Relaxed structures: Pt3PdSi4

The amount of Ga in Pt3PdSi4 was varied, by putting it in place of one Pt atom (site 1 of 3) in cells of 32 and 16 atoms. In each cell the atoms and the lattice relaxed.

Pt3PdSi4 (Pmc21), relaxed in LAK (VASP):
{"group": "Pmc2_1", "cell": {"a": 3.584, "b": 12.141, "c": 5.664}, "sites": [["Pd", "2b", 0.5, 0.4735, 0.5043], ["Pt", "2a", 0, 0.2191, 0.9923], ["Pt", "2a", 0, 0.2768, 0.4929], ["Pt", "2b", 0.5, 0.0248, 0.0132], ["Si", "2a", 0, 0.0865, 0.6768], ["Si", "2a", 0, 0.4103, 0.1739], ["Si", "2b", 0.5, 0.1648, 0.3222], ["Si", "2b", 0.5, 0.3349, 0.8242]]}

Ga substituting for Pt (site 1 of 3) in Pt3PdSi4 (Pmc21), 8.33% Ga, relaxed in PBEsol (VASP):
32
Lattice="-3.603 -0.0103 -5.5586 3.603 -0.0103 -5.5586 0 -11.9113 -0.0218" pbc="T T T"
Pt -0.005 -9.335 -11.12
Si -0.071 -1.04 -10.189
Si 0.001 -6.966 -10.141
Pt 0.003 -2.611 -8.354
Pt -0.01 -8.569 -8.339
Pt -1.802 -0.324 -8.331
Si -0.023 -10.896 -7.377
Si -0.003 -4.971 -7.365
Si -1.802 -1.995 -6.566
Si -1.802 -7.951 -6.55
Si 1.802 -7.934 -6.543
Si 1.802 -2.068 -6.543
Pt 1.802 -11.616 -5.629
Pt 0.005 -9.325 -5.562
Pd -1.802 -5.632 -5.583
Pd 1.802 -5.626 -5.571
Pt -3.583 -3.348 -5.557
Pt -0.02 -3.348 -5.557
Pt -1.802 -11.624 -5.467
Si -0.001 -6.956 -4.582
Si 0.071 -1.029 -4.631
Si -1.802 -9.883 -3.754
Si 1.802 -9.914 -3.792
Si -1.802 -3.994 -3.766
Si 1.802 -4.002 -3.759
Pt 0.01 -8.558 -2.78
Pd -1.802 -6.292 -2.791
Pd 1.802 -6.293 -2.796
Pt -0.003 -2.601 -2.795
Ga -1.802 -0.361 -2.81
Si 0.023 -10.885 -1.819
Si 0.003 -4.96 -1.807

Ga substituting for Pt (site 1 of 3) in Pt3PdSi4 (Pmc21), 16.7% Ga, relaxed in PBEsol (VASP):
16
Lattice="-3.6186 0 0 0 -0.0279 -5.5233 0 -12.0279 -0.0582" pbc="T T T"
Pt -1.809 -11.796 -5.502
Pt 0 -9.45 -5.515
Pt 0 -3.426 -5.538
Si 0 -1.122 -4.679
Si 0 -7.037 -4.57
Si -1.809 -9.949 -3.757
Si -1.809 -4.06 -3.76
Pt 0 -8.59 -2.756
Pd -1.809 -6.352 -2.783
Pt 0 -2.66 -2.799
Ga -1.809 -0.318 -2.796
Si 0 -10.929 -1.844
Si 0 -5.026 -1.818
Si -1.809 -8.012 -0.983
Si -1.809 -2.066 -1.044
Pd -1.809 -5.683 -0.031

Ga substituting for Pt (site 1 of 3) in Pt3PdSi4 (Pmc21), 16.7% Ga, relaxed in LAK (VASP):
16
Lattice="-3.6133 0 0 0 -0.0101 -5.6444 0 -12.2628 -0.0193" pbc="T T T"
Pd -1.807 -5.828 -5.62
Pt -1.807 -12.062 -5.469
Si 0 -1.17 -4.757
Si 0 -7.23 -4.69
Si -1.807 -10.184 -3.796
Si -1.807 -4.131 -3.809
Pt 0 -8.769 -2.87
Pt 0 -2.682 -2.881
Pd -1.807 -6.436 -2.786
Ga -1.807 -0.313 -2.772
Si 0 -11.071 -1.912
Si 0 -5.032 -1.871
Si -1.807 -8.156 -0.991
Si -1.807 -2.076 -1.024
Pt 0 -9.604 -0.033
Pt 0 -3.439 -0.031
